Relaxed structures: AgI

Sheets with different numbers of (0001) layers were taken from layered AgI, stacked as in the bulk. Each sheet stands free in vacuum, and its atoms and in-plane lattice relaxed.

AgI (P63mc), relaxed in HSE06+D3 (VASP):
{"group": "P6_3mc", "cell": {"a": 4.563, "c": 14.762}, "sites": [["Ag", "2a", 0, 0, 0.0087], ["Ag", "2b", "1/3", "2/3", 0.888], ["I", "2a", 0, 0, 0.312], ["I", "2b", "1/3", "2/3", 0.0852]]}

A sheet of AgI (P63mc), 1 layer, relaxed in HSE06+D3 (VASP):
4
Lattice="4.547 0 0 -2.2735 3.9378 0 0 0 17.2656" pbc="T T F"
I 0 0 6.593
Ag 0 2.625 7.766
Ag 0 0 9.496
I 0 2.625 10.668

A sheet of AgI (P63mc), 1 layer, relaxed in rVV10 (our DFT code):
4
Lattice="4.5124 0 0 -2.2562 3.9079 0 0 0 17.2656" pbc="T T F"
I 0 0 6.491
Ag 0 2.605 7.838
Ag 0 0 9.423
I 0 2.605 10.771

A sheet of AgI (P63mc), 1 layer, relaxed in r2SCAN+D3(BJ) (our DFT code):
4
Lattice="4.4562 0 0 -2.2281 3.8592 0 0 0 17.2656" pbc="T T F"
I 0 0 6.529
Ag 0 2.573 7.864
Ag 0 0 9.397
I 0 2.573 10.733

A sheet of AgI (P63mc), 2 layers, relaxed in HSE06+D3 (VASP):
8
Lattice="4.5524 0 0 -2.2762 3.9425 0 0 0 24.65" pbc="T T F"
I 0 0 6.584
Ag 0 2.628 7.745
Ag 0 0 9.493
I 0 2.628 10.643
I 0 0 14.007
Ag 2.276 1.314 15.146
Ag 0 0 16.905
I 2.276 1.314 18.061

A sheet of AgI (P63mc), 2 layers, relaxed in rVV10 (our DFT code):
8
Lattice="4.5151 0 0 -2.2576 3.9102 0 0 0 24.65" pbc="T T F"
I 0 0 6.483
Ag 0 2.607 7.832
Ag 0 0 9.417
I 0 2.607 10.76
I 0 0 13.89
Ag 2.258 1.303 15.223
Ag 0 0 16.817
I 2.258 1.303 18.161

A sheet of AgI (P63mc), 2 layers, relaxed in r2SCAN+D3(BJ) (our DFT code):
8
Lattice="4.4564 0 0 -2.2282 3.8594 0 0 0 24.65" pbc="T T F"
I 0 0 6.493
Ag 0 2.573 7.827
Ag 0 0 9.366
I 0 2.573 10.689
I 0 0 13.959
Ag 2.228 1.286 15.277
Ag 0 0 16.82
I 2.228 1.286 18.153

A sheet of AgI (P63mc), 3 layers, relaxed in HSE06+D3 (VASP):
12
Lattice="4.556 0 0 -2.278 3.9456 0 0 0 32.0345" pbc="T T F"
I 0 0 6.596
Ag 0 2.63 7.754
Ag 0 0 9.506
I 0 2.63 10.651
I 0 0 13.997
Ag 2.278 1.315 15.125
Ag 0 0 16.901
I 2.278 1.315 18.035
I 0 0 21.384
Ag 0 2.63 22.518
Ag 0 0 24.282
I 0 2.63 25.434

A sheet of AgI (P63mc), 3 layers, relaxed in rVV10 (our DFT code):
12
Lattice="4.5168 0 0 -2.2584 3.9117 0 0 0 32.0345" pbc="T T F"
I 0 0 6.5
Ag 0 2.608 7.845
Ag 0 0 9.433
I 0 2.608 10.773
I 0 0 13.885
Ag 2.258 1.304 15.216
Ag 0 0 16.812
I 2.258 1.304 18.149
I 0 0 21.261
Ag 0 2.608 22.591
Ag 0 0 24.188
I 0 2.608 25.529

A sheet of AgI (P63mc), 3 layers, relaxed in r2SCAN+D3(BJ) (our DFT code):
12
Lattice="4.4565 0 0 -2.2283 3.8595 0 0 0 32.0345" pbc="T T F"
I 0 0 6.463
Ag 0 2.573 7.798
Ag 0 0 9.337
I 0 2.573 10.659
I 0 0 13.923
Ag 2.228 1.286 15.24
Ag 0 0 16.789
I 2.228 1.286 18.108
I 0 0 21.373
Ag 0 2.573 22.691
Ag 0 0 24.234
I 0 2.573 25.566

A sheet of AgI (P63mc), 4 layers, relaxed in HSE06+D3 (VASP):
16
Lattice="4.5601 0 0 -2.28 3.9491 0 0 0 39.4189" pbc="T T F"
I 0 0 6.622
Ag 0 2.633 7.774
Ag 0 0 9.533
I 0 2.633 10.671
I 0 0 14.012
Ag 2.28 1.316 15.134
Ag 0 0 16.915
I 2.28 1.316 18.043
I 0 0 21.375
Ag 0 2.633 22.496
Ag 0 0 24.278
I 0 2.633 25.406
I 0 0 28.748
Ag 2.28 1.316 29.874
Ag 0 0 31.646
I 2.28 1.316 32.792

A sheet of AgI (P63mc), 4 layers, relaxed in rVV10 (our DFT code):
16
Lattice="4.5192 0 0 -2.2596 3.9138 0 0 0 39.4189" pbc="T T F"
I 0 0 6.528
Ag 0 2.609 7.871
Ag 0 0 9.461
I 0 2.609 10.798
I 0 0 13.902
Ag 2.26 1.305 15.23
Ag 0 0 16.828
I 2.26 1.305 18.162
I 0 0 21.256
Ag 0 2.609 22.583
Ag 0 0 24.182
I 0 2.609 25.516
I 0 0 28.621
Ag 2.26 1.305 29.947
Ag 0 0 31.547
I 2.26 1.305 32.885

A sheet of AgI (P63mc), 4 layers, relaxed in r2SCAN+D3(BJ) (our DFT code):
16
Lattice="4.4577 0 0 -2.2289 3.8605 0 0 0 39.4189" pbc="T T F"
I 0 0 6.467
Ag 0 2.574 7.8
Ag 0 0 9.34
I 0 2.574 10.66
I 0 0 13.907
Ag 2.229 1.287 15.221
Ag 0 0 16.772
I 2.229 1.287 18.088
I 0 0 21.328
Ag 0 2.574 22.642
Ag 0 0 24.193
I 0 2.574 25.51
I 0 0 28.756
Ag 2.229 1.287 30.072
Ag 0 0 31.616
I 2.229 1.287 32.947
